CaSb2VO6 (R3)

The starting structure is that of MgBi2TiO6 (R3), with Ti replaced by V, Bi replaced by Sb, and Mg replaced by Ca.

VASP relaxed the atoms and the lattice in PBE+U, with PBE PAW potentials (O, Ca_pv, V_pv, Sb), a 520 eV cutoff, Gaussian smearing of 0.05 eV, U = 3.25 eV on V d and 5×5×5 k-points along the computed cell's own vectors. r2SCAN was run once at that geometry, with no U, from the same starting spins. The spins are collinear and spin–orbit coupling is left out, so no moment has an orbital part. An atom's moment is the part within a sphere round it, so the atoms' moments needn't add up to the cell's. In a test, such moments on V to Ni lay typically 0.2 to 0.4 μB from measured ordered moments. In a test, a search of spin orders like the one below ended with antiparallel spins for three in four known antiferromagnets, and with parallel ones for seven in eight ferromagnets.

Computing times, on virtual CPUs of a shared Intel Xeon server
Method | k-points | Work | Runs | Total CPU time
PBE+U (VASP) | 5×5×5 | 1 cell of 10 atoms, relaxed | 7 | 2.7 h
r2SCAN (VASP) | 5×5×5 | 1 cell of 10 atoms, fixed geometry | 1 | 12 min
A total includes any relaxation, mostly from another method's geometry, and further runs for band edges, spin states, other properties or references, whose cells and meshes can differ.

A machine-learned potential finds that the relaxed structure, once disturbed, distorts and gains about 33 meV per atom or more. The PBE+U formation energy is against the pure elements, each relaxed by the same method but with no U on V. It includes the fitted corrections of Wang et al. (2021) that the Materials Project uses: −0.687 eV for each O and −1.700 eV for each V. In a test on known compounds, such values lay typically 0.05 eV per atom from measured enthalpies, and over 0.18 in one case of ten. It doesn't show whether the crystal is stable against other compounds.

The crystal is trigonal (R3). Its 10-atom cell in JSON:
{"lattice_angstrom": [[2.9206, 1.6862, 5.1794], [-2.9206, 1.6862, 5.1794], [0.0, -3.3724, 5.1794]], "species": ["O", "O", "O", "O", "O", "O", "Ca", "V", "Sb", "Sb"], "fractional": [[0.0394, 0.5785, 0.0964], [0.0964, 0.0394, 0.5785], [0.5785, 0.0964, 0.0394], [0.4672, 0.5918, 0.0999], [0.0999, 0.4672, 0.5918], [0.5918, 0.0999, 0.4672], [0.7855, 0.7855, 0.7855], [0.2931, 0.2931, 0.2931], [0.4746, 0.4746, 0.4746], [0.9868, 0.9868, 0.9868]]}

Spin moments in μB, in the same order of atoms:
PBE+U: −0.02 −0.02 −0.02 0.00 0.00 0.00 0.00 1.02 0.00 0.01
r2SCAN: −0.03 −0.03 −0.03 0.00 0.00 0.00 0.01 1.00 0.00 0.02

Property | Method and value
Net spin moment of the 10-atom cell | PBE+U gives 1.00 μB, r2SCAN gives 1.00 μB
Formation energy | PBE+U gives −2.241 eV/atom
Volume | PBE+U gives 15.30 Å³ per atom

In PBE+U the state given has parallel spins, and a gap at the computed k-points. Its spins started with sizes of 3 μB on V. The crystal was first relaxed from a start with parallel spins, and two other patterns of signs were then tried at that geometry. The first state is the one given. The nearest other had antiparallel spins that cancel, and lay within 1 meV per atom of V of it, above or below. So small a difference leaves the true order open. The relaxation kept the symmetry of the atoms and their starting spins. Any distortions of under 0.02 Å were then averaged out.